Relaxed structures: Mg2STe

Shear strain was applied to Mg2STe between [1-100] and [0001]. The strain is the decrease of the right angle between them, in hundredths of a radian. Indices refer to the conventional cell of the ordered crystal (R3m). Only the atoms relaxed in the strained cells.

Mg2STe (R3m), relaxed in r2SCAN (our DFT code):
{"group": "R3m", "cell": {"a": 4.275, "c": 42.268}, "sites": [["Mg", "3a", 0, 0, 0.2503], ["Mg", "3a", 0, 0, 0.5099], ["Mg", "3a", 0, 0, 0.7502], ["Mg", "3a", 0, 0, 0.9907], ["S", "3a", 0, 0, 0.3082], ["S", "3a", 0, 0, 0.5678], ["Te", "3a", 0, 0, 0.0567], ["Te", "3a", 0, 0, 0.8161]]}

Mg2STe (R3m), relaxed in LDA (Quantum ESPRESSO):
{"group": "R3m", "cell": {"a": 4.214, "c": 41.698}, "sites": [["Mg", "3a", 0, 0, 0.2503], ["Mg", "3a", 0, 0, 0.5101], ["Mg", "3a", 0, 0, 0.7502], ["Mg", "3a", 0, 0, 0.9904], ["S", "3a", 0, 0, 0.3083], ["S", "3a", 0, 0, 0.5681], ["Te", "3a", 0, 0, 0.0564], ["Te", "3a", 0, 0, 0.8161]]}

Mg2STe (R3m), relaxed in r2SCAN+SOC (our DFT code):
{"group": "R3m", "cell": {"a": 4.275, "c": 42.275}, "sites": [["Mg", "3a", 0, 0, 0.0093], ["Mg", "3a", 0, 0, 0.2497], ["Mg", "3a", 0, 0, 0.4901], ["Mg", "3a", 0, 0, 0.7497], ["S", "3a", 0, 0, 0.4322], ["S", "3a", 0, 0, 0.6918], ["Te", "3a", 0, 0, 0.1839], ["Te", "3a", 0, 0, 0.9433]]}

Mg2STe (R3m), +1.5% shear strain between [1-100] and [0001], relaxed in r2SCAN (our DFT code):
{"group": "Cm", "cell": {"a": 7.405, "b": 4.275, "c": 14.268, "beta": 99.1}, "sites": [["Mg", "2a", 0.0117, 0, 0.0278], ["Mg", "2a", 0.2496, 0.5, 0.249], ["Mg", "2a", 0.252, 0, 0.7492], ["Mg", "2a", 0.4883, 0, 0.4704], ["S", "2a", 0.1933, 0.5, 0.0754], ["S", "2a", 0.4313, 0, 0.2967], ["Te", "2a", 0.1802, 0, 0.5516], ["Te", "2a", 0.4436, 0.5, 0.8299]]}

Mg2STe (R3m), +1.5% shear strain between [1-100] and [0001], relaxed in PBEsol (our DFT code):
{"group": "Cm", "cell": {"a": 7.373, "b": 4.257, "c": 14.231, "beta": 99.08}, "sites": [["Mg", "2a", 0.0124, 0, 0.0285], ["Mg", "2a", 0.2497, 0.5, 0.249], ["Mg", "2a", 0.252, 0, 0.7492], ["Mg", "2a", 0.4878, 0, 0.4696], ["S", "2a", 0.1936, 0.5, 0.0752], ["S", "2a", 0.431, 0, 0.2958], ["Te", "2a", 0.1798, 0, 0.5518], ["Te", "2a", 0.4438, 0.5, 0.8308]]}

Mg2STe (R3m), +1.5% shear strain between [1-100] and [0001], relaxed in r2SCAN+SOC (our DFT code):
{"group": "Cm", "cell": {"a": 7.404, "b": 4.275, "c": 14.27, "beta": 99.1}, "sites": [["Mg", "2a", 0.0118, 0, 0.0278], ["Mg", "2a", 0.2496, 0.5, 0.249], ["Mg", "2a", 0.2519, 0, 0.7492], ["Mg", "2a", 0.4883, 0, 0.4703], ["S", "2a", 0.1933, 0.5, 0.0754], ["S", "2a", 0.4313, 0, 0.2967], ["Te", "2a", 0.1802, 0, 0.5516], ["Te", "2a", 0.4436, 0.5, 0.83]]}

Mg2STe (R3m), +1.5% shear strain between [1-100] and [0001], relaxed in LDA (SIESTA):
{"group": "Cm", "cell": {"a": 7.35, "b": 4.244, "c": 14.157, "beta": 99.11}, "sites": [["Mg", "2a", 0.0124, 0, 0.0284], ["Mg", "2a", 0.2496, 0.5, 0.2493], ["Mg", "2a", 0.2526, 0, 0.7494], ["Mg", "2a", 0.4875, 0, 0.4701], ["S", "2a", 0.1935, 0.5, 0.0749], ["S", "2a", 0.4308, 0, 0.2957], ["Te", "2a", 0.1794, 0, 0.5517], ["Te", "2a", 0.4443, 0.5, 0.8305]]}

Mg2STe (R3m), +3% shear strain between [1-100] and [0001], relaxed in r2SCAN (our DFT code):
{"group": "Cm", "cell": {"a": 7.405, "b": 4.275, "c": 14.232, "beta": 98.26}, "sites": [["Mg", "2a", 0.0142, 0, 0.0277], ["Mg", "2a", 0.2495, 0.5, 0.249], ["Mg", "2a", 0.2541, 0, 0.7492], ["Mg", "2a", 0.4866, 0, 0.4704], ["S", "2a", 0.1948, 0.5, 0.0754], ["S", "2a", 0.4305, 0, 0.2968], ["Te", "2a", 0.1766, 0, 0.5517], ["Te", "2a", 0.4437, 0.5, 0.8299]]}

Mg2STe (R3m), +3% shear strain between [1-100] and [0001], relaxed in PBEsol (our DFT code):
{"group": "Cm", "cell": {"a": 7.374, "b": 4.257, "c": 14.195, "beta": 98.25}, "sites": [["Mg", "2a", 0.0152, 0, 0.0284], ["Mg", "2a", 0.2494, 0.5, 0.249], ["Mg", "2a", 0.2551, 0, 0.7491], ["Mg", "2a", 0.4851, 0, 0.4697], ["S", "2a", 0.1953, 0.5, 0.0752], ["S", "2a", 0.4298, 0, 0.2958], ["Te", "2a", 0.1752, 0, 0.5519], ["Te", "2a", 0.4448, 0.5, 0.8308]]}

Mg2STe (R3m), +3% shear strain between [1-100] and [0001], relaxed in r2SCAN+SOC (our DFT code):
{"group": "Cm", "cell": {"a": 7.405, "b": 4.275, "c": 14.235, "beta": 98.26}, "sites": [["Mg", "2a", 0.0142, 0, 0.0277], ["Mg", "2a", 0.2495, 0.5, 0.249], ["Mg", "2a", 0.2541, 0, 0.7492], ["Mg", "2a", 0.4866, 0, 0.4704], ["S", "2a", 0.1948, 0.5, 0.0754], ["S", "2a", 0.4304, 0, 0.2968], ["Te", "2a", 0.1767, 0, 0.5517], ["Te", "2a", 0.4437, 0.5, 0.83]]}

Mg2STe (R3m), +3% shear strain between [1-100] and [0001], relaxed in LDA (SIESTA):
{"group": "Cm", "cell": {"a": 7.351, "b": 4.244, "c": 14.122, "beta": 98.27}, "sites": [["Mg", "2a", 0.0155, 0, 0.0283], ["Mg", "2a", 0.2495, 0.5, 0.2493], ["Mg", "2a", 0.2553, 0, 0.7493], ["Mg", "2a", 0.4848, 0, 0.4701], ["S", "2a", 0.1955, 0.5, 0.0749], ["S", "2a", 0.4297, 0, 0.2957], ["Te", "2a", 0.1747, 0, 0.5518], ["Te", "2a", 0.4449, 0.5, 0.8305]]}

Mg2STe (R3m), +4.5% shear strain between [1-100] and [0001], relaxed in r2SCAN (our DFT code):
{"group": "Cm", "cell": {"a": 7.406, "b": 4.275, "c": 14.198, "beta": 97.43}, "sites": [["Mg", "2a", 0.0165, 0, 0.0276], ["Mg", "2a", 0.2495, 0.5, 0.249], ["Mg", "2a", 0.2562, 0, 0.7491], ["Mg", "2a", 0.485, 0, 0.4704], ["S", "2a", 0.1962, 0.5, 0.0754], ["S", "2a", 0.4296, 0, 0.2968], ["Te", "2a", 0.1732, 0, 0.5518], ["Te", "2a", 0.4439, 0.5, 0.8299]]}

Mg2STe (R3m), +4.5% shear strain between [1-100] and [0001], relaxed in PBEsol (our DFT code):
{"group": "Cm", "cell": {"a": 7.375, "b": 4.257, "c": 14.161, "beta": 97.41}, "sites": [["Mg", "2a", 0.0179, 0, 0.0283], ["Mg", "2a", 0.2493, 0.5, 0.249], ["Mg", "2a", 0.2576, 0, 0.749], ["Mg", "2a", 0.4829, 0, 0.4697], ["S", "2a", 0.197, 0.5, 0.0752], ["S", "2a", 0.4288, 0, 0.2959], ["Te", "2a", 0.1711, 0, 0.5521], ["Te", "2a", 0.4453, 0.5, 0.8308]]}

Mg2STe (R3m), +4.5% shear strain between [1-100] and [0001], relaxed in LDA (Quantum ESPRESSO):
{"group": "Cm", "cell": {"a": 7.3, "b": 4.214, "c": 14.006, "beta": 97.42}, "sites": [["Mg", "2a", 0.0178, 0, 0.0285], ["Mg", "2a", 0.2492, 0.5, 0.2492], ["Mg", "2a", 0.2578, 0, 0.7491], ["Mg", "2a", 0.483, 0, 0.4697], ["S", "2a", 0.1967, 0.5, 0.075], ["S", "2a", 0.4286, 0, 0.2956], ["Te", "2a", 0.1713, 0, 0.552], ["Te", "2a", 0.4455, 0.5, 0.8308]]}

Mg2STe (R3m), +4.5% shear strain between [1-100] and [0001], relaxed in r2SCAN+SOC (our DFT code):
{"group": "Cm", "cell": {"a": 7.406, "b": 4.275, "c": 14.2, "beta": 97.42}, "sites": [["Mg", "2a", 0.0165, 0, 0.0276], ["Mg", "2a", 0.2494, 0.5, 0.249], ["Mg", "2a", 0.2562, 0, 0.749], ["Mg", "2a", 0.485, 0, 0.4704], ["S", "2a", 0.1962, 0.5, 0.0754], ["S", "2a", 0.4295, 0, 0.2968], ["Te", "2a", 0.1733, 0, 0.5518], ["Te", "2a", 0.4439, 0.5, 0.8299]]}
